Relaxed structures: WAl5

In WAl5, one Al atom in 30 (site 2 of 3) was replaced by Ga or In. All runs used one cell of 36 atoms, in which the atoms and the lattice relaxed.

Ga substituting for Al (site 2 of 3) in WAl5 (P6322), 1 in 30, relaxed in PBE (VASP):
{"group": "P321", "cell": {"a": 8.513, "c": 8.875}, "sites": [["Al", "2d", "1/3", "2/3", 0.5], ["Al", "3e", 0, 0.3333, 0], ["Al", "3e", 0, 0.6666, 0], ["Al", "3f", 0, 0.6658, 0.5], ["Al", "6g", 0.108, 0.2206, 0.7498], ["Al", "6g", 0.1127, 0.5539, 0.75], ["Al", "6g", 0.2202, 0.4459, 0.2502], ["Ga", "1b", 0, 0, 0.5], ["W", "1a", 0, 0, 0], ["W", "2d", "1/3", "2/3", 0], ["W", "3f", 0, 0.3348, 0.5]]}

In substituting for Al (site 2 of 3) in WAl5 (P6322), 1 in 30, relaxed in PBE (VASP):
{"group": "P321", "cell": {"a": 8.553, "c": 8.909}, "sites": [["Al", "2d", "1/3", "2/3", 0.9999], ["Al", "3e", 0, 0.3375, 0], ["Al", "3f", 0, 0.3337, 0.5], ["Al", "3f", 0, 0.6647, 0.5], ["Al", "6g", 0.1092, 0.8837, 0.7455], ["Al", "6g", 0.1134, 0.5581, 0.7498], ["Al", "6g", 0.2198, 0.7736, 0.2497], ["In", "1a", 0, 0, 0], ["W", "1b", 0, 0, 0.5], ["W", "2d", "1/3", "2/3", 0.4999], ["W", "3e", 0, 0.6596, 0]]}
